Relaxed structures: MgSnCd2O4

In MgSnCd2O4 at 12 GPa, every O atom was replaced by S or Se. Each began in the structure of MgSnCd2O4, and the atoms and the lattice relaxed at 12 GPa within its symmetry.

MgSnCd2O4 (C2/m), at 12 GPa, relaxed in r2SCAN (VASP):
{"group": "C2/m", "cell": {"a": 10.688, "b": 3.191, "c": 5.764, "beta": 101.65}, "sites": [["Cd", "4i", 0.2408, 0.5, 0.2552], ["Mg", "2d", 0, 0.5, 0.5], ["O", "4i", 0.1103, 0, 0.396], ["O", "4i", 0.1283, 0.5, 0.8393], ["Sn", "2a", 0, 0, 0]]}

MgSnCd2O4 (C2/m), at 12 GPa, relaxed in PBE (VASP):
{"group": "C2/m", "cell": {"a": 10.771, "b": 3.225, "c": 5.798, "beta": 101.39}, "sites": [["Cd", "4i", 0.2413, 0.5, 0.2554], ["Mg", "2d", 0, 0.5, 0.5], ["O", "4i", 0.1102, 0, 0.3955], ["O", "4i", 0.1277, 0.5, 0.8404], ["Sn", "2a", 0, 0, 0]]}

MgSnCd2O4 (C2/m), at 12 GPa, relaxed in LDA (CP2K):
{"group": "C2/m", "cell": {"a": 10.608, "b": 3.172, "c": 5.692, "beta": 101.41}, "sites": [["Cd", "4i", 0.2415, 0.5, 0.2552], ["Mg", "2d", 0, 0.5, 0.5], ["O", "4i", 0.1112, 0, 0.3955], ["O", "4i", 0.1287, 0.5, 0.842], ["Sn", "2a", 0, 0, 0]]}

MgSnCd2S4 (C2/m), at 12 GPa, relaxed in r2SCAN (VASP):
{"group": "C2/m", "cell": {"a": 12.264, "b": 3.736, "c": 6.511, "beta": 100.6}, "sites": [["Cd", "4i", 0.2411, 0.5, 0.2494], ["Mg", "2d", 0, 0.5, 0.5], ["S", "4i", 0.1203, 0, 0.3924], ["S", "4i", 0.1296, 0.5, 0.8576], ["Sn", "2a", 0, 0, 0]]}

MgSnCd2S4 (C2/m), at 12 GPa, relaxed in PBE (VASP):
{"group": "C2/m", "cell": {"a": 12.299, "b": 3.748, "c": 6.53, "beta": 100.57}, "sites": [["Cd", "4i", 0.2406, 0.5, 0.2492], ["Mg", "2d", 0, 0.5, 0.5], ["S", "4i", 0.1203, 0, 0.3929], ["S", "4i", 0.1296, 0.5, 0.8571], ["Sn", "2a", 0, 0, 0]]}

MgSnCd2S4 (C2/m), at 12 GPa, relaxed in LDA (CP2K):
{"group": "C2/m", "cell": {"a": 12.106, "b": 3.699, "c": 6.419, "beta": 100.36}, "sites": [["Cd", "4i", 0.2425, 0.5, 0.2501], ["Mg", "2d", 0, 0.5, 0.5], ["S", "4i", 0.1214, 0, 0.3898], ["S", "4i", 0.129, 0.5, 0.8605], ["Sn", "2a", 0, 0, 0]]}

MgSnCd2Se4 (C2/m), at 12 GPa, relaxed in r2SCAN (VASP):
{"group": "C2/m", "cell": {"a": 12.743, "b": 3.873, "c": 6.743, "beta": 100.54}, "sites": [["Cd", "4i", 0.2401, 0.5, 0.2479], ["Mg", "2d", 0, 0.5, 0.5], ["Se", "4i", 0.1213, 0, 0.3919], ["Se", "4i", 0.1292, 0.5, 0.8582], ["Sn", "2a", 0, 0, 0]]}

MgSnCd2Se4 (C2/m), at 12 GPa, relaxed in LDA (CP2K):
{"group": "C2/m", "cell": {"a": 12.555, "b": 3.841, "c": 6.635, "beta": 100.18}, "sites": [["Cd", "4i", 0.2419, 0.5, 0.2488], ["Mg", "2d", 0, 0.5, 0.5], ["Se", "4i", 0.1225, 0, 0.3892], ["Se", "4i", 0.1291, 0.5, 0.8622], ["Sn", "2a", 0, 0, 0]]}
